Relaxed structures: CsPH2

In CsPH2, every Cs atom was replaced by Na or K. Each began in the structure of CsPH2, and the atoms and the lattice relaxed within its symmetry.

CsPH2 (Imm2), relaxed in PBEsol (Quantum ESPRESSO):
{"group": "Imm2", "cell": {"a": 4.606, "b": 5.862, "c": 7.508}, "sites": [["Cs", "2a", 0, 0, 0.002], ["H", "4c", 0.2253, 0, 0.3901], ["P", "2a", 0, 0, 0.523]]}

CsPH2 (Imm2), relaxed in r2SCAN (VASP):
{"group": "Imm2", "cell": {"a": 4.72, "b": 5.956, "c": 7.638}, "sites": [["Cs", "2a", 0, 0, 0.0017], ["H", "4c", 0.2187, 0, 0.3917], ["P", "2a", 0, 0, 0.52]]}

CsPH2 (Imm2), relaxed in SOGGA (VASP):
{"group": "Imm2", "cell": {"a": 4.58, "b": 5.854, "c": 7.496}, "sites": [["Cs", "2a", 0, 0, 0.002], ["H", "4c", 0.227, 0, 0.3899], ["P", "2a", 0, 0, 0.5233]]}

NaPH2 (Imm2), relaxed in HSE06 (VASP):
{"group": "Imm2", "cell": {"a": 4.008, "b": 4.834, "c": 6.482}, "sites": [["H", "4c", 0.2454, 0.5, 0.8838], ["Na", "2a", 0, 0, 0.0013], ["P", "2a", 0, 0, 0.5362]]}

NaPH2 (Imm2), relaxed in PBEsol (Quantum ESPRESSO):
{"group": "Imm2", "cell": {"a": 3.925, "b": 4.782, "c": 6.353}, "sites": [["H", "4c", 0.2382, 0.5, 0.8802], ["Na", "2a", 0, 0, 0.0061], ["P", "2a", 0, 0, 0.5386]]}

NaPH2 (Imm2), relaxed in r2SCAN (VASP):
{"group": "Imm2", "cell": {"a": 3.984, "b": 4.803, "c": 6.381}, "sites": [["H", "4c", 0.2443, 0.5, 0.8816], ["Na", "2a", 0, 0, 0.0056], ["P", "2a", 0, 0, 0.5363]]}

NaPH2 (Imm2), relaxed in SOGGA (VASP):
{"group": "Imm2", "cell": {"a": 3.914, "b": 4.758, "c": 6.311}, "sites": [["H", "4c", 0.2371, 0.5, 0.879], ["Na", "2a", 0, 0, 0.0082], ["P", "2a", 0, 0, 0.539]]}

KPH2 (Imm2), relaxed in PBEsol (Quantum ESPRESSO):
{"group": "Imm2", "cell": {"a": 4.247, "b": 5.323, "c": 6.901}, "sites": [["H", "4c", 0.2443, 0, 0.3849], ["K", "2a", 0, 0, 0.0058], ["P", "2a", 0, 0, 0.5295]]}

KPH2 (Imm2), relaxed in r2SCAN (VASP):
{"group": "Imm2", "cell": {"a": 4.33, "b": 5.362, "c": 6.959}, "sites": [["H", "4c", 0.2379, 0, 0.386], ["K", "2a", 0, 0, 0.0062], ["P", "2a", 0, 0, 0.5269]]}

KPH2 (Imm2), relaxed in SOGGA (VASP):
{"group": "Imm2", "cell": {"a": 4.234, "b": 5.31, "c": 6.887}, "sites": [["H", "4c", 0.2454, 0, 0.3846], ["K", "2a", 0, 0, 0.006], ["P", "2a", 0, 0, 0.5298]]}
